Relaxed structures: Pt4Si3Ge

Biaxial strain was applied to Pt4Si3Ge in the (001) plane. Positive strain is tensile. Indices refer to the conventional cell of the ordered crystal (Pm). The atoms and the rest of the lattice relaxed, so that the only stress is the imposed one.

Pt4Si3Ge (Pm), -3% biaxial strain in the (001) plane, relaxed in r2SCAN (VASP):
{"group": "Pm", "cell": {"a": 5.499, "b": 3.515, "c": 6.198, "beta": 90.11}, "sites": [["Ge", "1b", 0.678, 0.5, 0.9212], ["Pt", "1a", 0.0084, 0, 0.8038], ["Pt", "1a", 0.4975, 0, 0.6816], ["Pt", "1b", 0.0013, 0.5, 0.2028], ["Pt", "1b", 0.4962, 0.5, 0.3084], ["Si", "1a", 0.3173, 0, 0.0798], ["Si", "1a", 0.8203, 0, 0.4242], ["Si", "1b", 0.181, 0.5, 0.5781]]}

Pt4Si3Ge (Pm), -3% biaxial strain in the (001) plane, relaxed in PBE (VASP):
{"group": "Pm", "cell": {"a": 5.538, "b": 3.539, "c": 6.246, "beta": 90.14}, "sites": [["Ge", "1b", 0.6778, 0.5, 0.9205], ["Pt", "1a", 0.0089, 0, 0.8039], ["Pt", "1a", 0.4969, 0, 0.6802], ["Pt", "1b", 0.0019, 0.5, 0.2032], ["Pt", "1b", 0.4968, 0.5, 0.3087], ["Si", "1a", 0.3163, 0, 0.0811], ["Si", "1a", 0.8199, 0, 0.4236], ["Si", "1b", 0.1815, 0.5, 0.5787]]}

Pt4Si3Ge (Pm), -1.5% biaxial strain in the (001) plane, relaxed in r2SCAN (VASP):
{"group": "Pm", "cell": {"a": 5.584, "b": 3.569, "c": 6.101, "beta": 90.02}, "sites": [["Ge", "1a", 0.6801, 0, 0.0824], ["Pt", "1a", 0.4934, 0, 0.6929], ["Pt", "1a", 0.9992, 0, 0.7958], ["Pt", "1b", 0.0101, 0.5, 0.1957], ["Pt", "1b", 0.4982, 0.5, 0.3178], ["Si", "1a", 0.1813, 0, 0.419], ["Si", "1b", 0.3181, 0.5, 0.9182], ["Si", "1b", 0.8197, 0.5, 0.578]]}

Pt4Si3Ge (Pm), -1.5% biaxial strain in the (001) plane, relaxed in PBE (VASP):
{"group": "Pm", "cell": {"a": 5.624, "b": 3.594, "c": 6.145, "beta": 90.01}, "sites": [["Ge", "1a", 0.6801, 0, 0.0832], ["Pt", "1a", 0.0002, 0, 0.7954], ["Pt", "1a", 0.4941, 0, 0.6926], ["Pt", "1b", 0.0102, 0.5, 0.1956], ["Pt", "1b", 0.4972, 0.5, 0.3192], ["Si", "1a", 0.1818, 0, 0.4184], ["Si", "1b", 0.3173, 0.5, 0.9171], ["Si", "1b", 0.8191, 0.5, 0.5787]]}

Pt4Si3Ge (Pm), +1.5% biaxial strain in the (001) plane, relaxed in r2SCAN (VASP):
{"group": "Pm", "cell": {"a": 5.754, "b": 3.678, "c": 5.931, "beta": 90.29}, "sites": [["Ge", "1a", 0.6829, 0, 0.0892], ["Pt", "1a", 0.4854, 0, 0.6958], ["Pt", "1a", 0.993, 0, 0.7929], ["Pt", "1b", 0.0153, 0.5, 0.1937], ["Pt", "1b", 0.5012, 0.5, 0.3181], ["Si", "1a", 0.1805, 0, 0.414], ["Si", "1b", 0.3212, 0.5, 0.9154], ["Si", "1b", 0.8205, 0.5, 0.5809]]}

Pt4Si3Ge (Pm), +1.5% biaxial strain in the (001) plane, relaxed in PBE (VASP):
{"group": "Pm", "cell": {"a": 5.795, "b": 3.703, "c": 5.965, "beta": 90.32}, "sites": [["Ge", "1a", 0.6834, 0, 0.0904], ["Pt", "1a", 0.4865, 0, 0.6955], ["Pt", "1a", 0.9947, 0, 0.7923], ["Pt", "1b", 0.0149, 0.5, 0.1935], ["Pt", "1b", 0.4992, 0.5, 0.3193], ["Si", "1a", 0.1812, 0, 0.413], ["Si", "1b", 0.3206, 0.5, 0.9142], ["Si", "1b", 0.8195, 0.5, 0.5818]]}

Pt4Si3Ge (Pm), +3% biaxial strain in the (001) plane, relaxed in r2SCAN (VASP):
{"group": "Pm", "cell": {"a": 5.839, "b": 3.732, "c": 5.85, "beta": 90.44}, "sites": [["Ge", "1a", 0.6834, 0, 0.0923], ["Pt", "1a", 0.4801, 0, 0.697], ["Pt", "1a", 0.989, 0, 0.7917], ["Pt", "1b", 0.0189, 0.5, 0.192], ["Pt", "1b", 0.5036, 0.5, 0.3191], ["Si", "1a", 0.1789, 0, 0.4119], ["Si", "1b", 0.3238, 0.5, 0.9145], ["Si", "1b", 0.8223, 0.5, 0.5815]]}

Pt4Si3Ge (Pm), +3% biaxial strain in the (001) plane, relaxed in PBE (VASP):
{"group": "Pm", "cell": {"a": 5.88, "b": 3.758, "c": 5.881, "beta": 90.47}, "sites": [["Ge", "1b", 0.0939, 0.5, 0.6843], ["Pt", "1a", 0.1917, 0, 0.0183], ["Pt", "1a", 0.3203, 0, 0.501], ["Pt", "1b", 0.6968, 0.5, 0.4814], ["Pt", "1b", 0.7909, 0.5, 0.9909], ["Si", "1a", 0.5825, 0, 0.8211], ["Si", "1a", 0.9132, 0, 0.3234], ["Si", "1b", 0.4107, 0.5, 0.1797]]}

Pt4Si3Ge (Pm), +3% biaxial strain in the (001) plane, other dimensions held, relaxed in r2SCAN (VASP):
{"group": "Pm", "cell": {"a": 5.839, "b": 3.732, "c": 6.014, "beta": 90.16}, "sites": [["Ge", "1a", 0.6844, 0, 0.0897], ["Pt", "1a", 0.4774, 0, 0.6982], ["Pt", "1a", 0.9854, 0, 0.7887], ["Pt", "1b", 0.0222, 0.5, 0.1947], ["Pt", "1b", 0.5071, 0.5, 0.319], ["Si", "1a", 0.1821, 0, 0.4141], ["Si", "1b", 0.321, 0.5, 0.9158], ["Si", "1b", 0.8202, 0.5, 0.5797]]}

Pt4Si3Ge (Pm), +3% biaxial strain in the (001) plane, other dimensions held, relaxed in PBE (VASP):
{"group": "Pm", "cell": {"a": 5.881, "b": 3.758, "c": 6.052, "beta": 90.17}, "sites": [["Ge", "1a", 0.6849, 0, 0.0908], ["Pt", "1a", 0.4785, 0, 0.698], ["Pt", "1a", 0.987, 0, 0.7878], ["Pt", "1b", 0.0221, 0.5, 0.1946], ["Pt", "1b", 0.5051, 0.5, 0.3205], ["Si", "1a", 0.183, 0, 0.4132], ["Si", "1b", 0.3203, 0.5, 0.9145], ["Si", "1b", 0.8191, 0.5, 0.5806]]}
